Mg2AgGe (F-43m)

Mg2AgGe was modelled from Mg2CuGe (F-43m; itself made from Li2ZnGe by substitution) by replacing Cu by Ag.

Method
VASP relaxed the cell in r2SCAN, with PBE PAW potentials (Mg, Ge_d, Ag), a 520 eV cutoff, Gaussian smearing of 0.1 eV. A copy was also relaxed with PBE (GPAW) and the machine-learned potential PET-OMat-S.

Computing times, on virtual CPUs of a shared server
Method | k-points | One run
r2SCAN (VASP) | 10×10×10 | not given
r2SCAN (GPAW) | 10×10×10 | 2 min on 2 CPUs
PBE (GPAW) | 10×10×10 | 69 s on 2 CPUs
rSCAN (GPAW) | 10×10×10 | 2 min on 2 CPUs
PET-OMat-S | n/a | under 1 s on 1 CPU
One run is the wall time to compute the 4-atom cell from scratch, at fixed geometry with those k-points, plus any analysis of its bands, orbitals and charges, which differs between methods.

A machine-learned potential finds that this structure, once disturbed, distorts and gains at least 175 meV per atom. The density of states is a broadened average over interpolated bands, and can be 20% or more from the value at the Fermi level itself. The Fermi velocity is from interpolated bands, which at times puts it 10 to 20% too low.

Structure
The crystal is cubic (F-43m). Its primitive cell in extended XYZ format, in Å:
4
Lattice="0 3.359 3.359 3.359 0 3.359 3.359 3.359 0" pbc="T T T"
Mg 5.038 5.038 5.038
Mg 0 0 0
Ag 1.679 1.679 1.679
Ge 3.359 3.359 3.359

Properties
Property | Method and value
Formation energy (eV/atom) | r2SCAN gives 0.074, PBE gives 0.010, PET-OMat-S gives 0.010
Volume per atom (Å³) | r2SCAN gives 18.95, PBE gives 19.57, PET-OMat-S gives 19.49
Density of states at E_F (states/eV per atom) | r2SCAN gives 0.45, PBE gives 0.49
Highest phonon at Γ (cm⁻¹) | PBE gives 233, PET-OMat-S gives 233
Mean Fermi velocity (10⁵ m/s) | r2SCAN gives 8.7, PBE gives 8.4

It has no band gap in r2SCAN.

Stability
At 0 K, PBE finds no imaginary vibration at the zone centre, though PET-OMat-S finds it unstable against strain. In r2SCAN it is unstable against its elements.